Crystal record: MoGaAs (P4/nmm)

MoGaAs was modelled from TaGaAs (P4/nmm) by replacing Ta by Mo.

Method
r2SCAN: meta-GGA DFT (our DFT code), gave the structure
PBEsol: plane-wave DFT (our DFT code), relaxed for itself
PET-OMat-S: machine-learned potential, relaxed for itself
LDA: plane-wave DFT (VASP), relaxed for itself

Computing times, on virtual CPUs of a shared AMD EPYC server
Method | k-points | One run
r2SCAN (our DFT code) | 10×10×5 | 33 s on 1 CPU
PBEsol (our DFT code) | 10×10×5 | 31 s on 1 CPU
LDA (VASP) | 10×10×5 | not given
mBEEF (VASP) | 10×10×5 | not given
r2SCAN+SOC (our DFT code) | 10×10×5 | 84 s on 1 CPU
HSE06 (our DFT code) | 8×8×4 | 55 s on 4 CPUs
HSE12s (our DFT code) | 8×8×4 | 61 s on 4 CPUs
PET-OMat-S | n/a | under 1 s on 1 CPU
PBEsol+DMFT (w2dynamics) | 12×12×6 | not given
One run is the wall time to compute the 6-atom cell from scratch, at fixed geometry with those k-points, plus any analysis of its bands, orbitals and charges, which differs between methods. DMFT's k-points and times are for primitive cells, which can have fewer atoms, and one run covers its bands and all the iterations of its loop.

The density of states is a broadened average over interpolated bands, and can be 20% or more from the value at the Fermi level itself.

Structure
{"space_group": "P4/nmm (No. 129, origin choice 1)", "abc_angstrom": [3.477, 3.477, 7.812], "angles": [90, 90, 90], "sites": [["Ga", "2a", 0, 0, 0], ["As", "2c", 0, 0.5, 0.39], ["Mo", "2c", 0.5, 0, 0.2666]]}

Properties
Formation energy (eV/atom): r2SCAN gives −0.275, PBEsol gives −0.289, PET-OMat-S gives −0.189, LDA gives −0.311
Volume per atom (Å³): r2SCAN gives 15.74, PBEsol gives 15.42, PET-OMat-S gives 16.09, LDA gives 15.15
Bulk modulus (GPa): PBEsol gives 173, PET-OMat-S gives 143
Density of states at E_F (states/eV per atom): r2SCAN gives 0.11, PBEsol gives 0.17, LDA gives 0.17
Shear modulus (GPa): PBEsol gives 115, PET-OMat-S gives 80
Debye temperature from elasticity (K): PBEsol gives 483, PET-OMat-S gives 407
Highest phonon at Γ (cm⁻¹): PBEsol gives 298, PET-OMat-S gives 276

It has no band gap in r2SCAN, and the states at the Fermi level are mainly Mo d. It has none in HSE06 or HSE12s either. Dynamical mean-field theory (PBEsol+DMFT in w2dynamics; U = 3.2 eV and J = 0.53 eV on Mo d; a static U of 2 eV on As p) describes the paramagnet at 600 K. Such results depend on U and J, and some true Mott insulators stay metals. The paramagnet is a Fermi liquid. It has a mass enhancement of 1.1 and no large unscreened d moment.

Stability
At 0 K, PBEsol finds no imaginary vibration in a supercell of 192 atoms.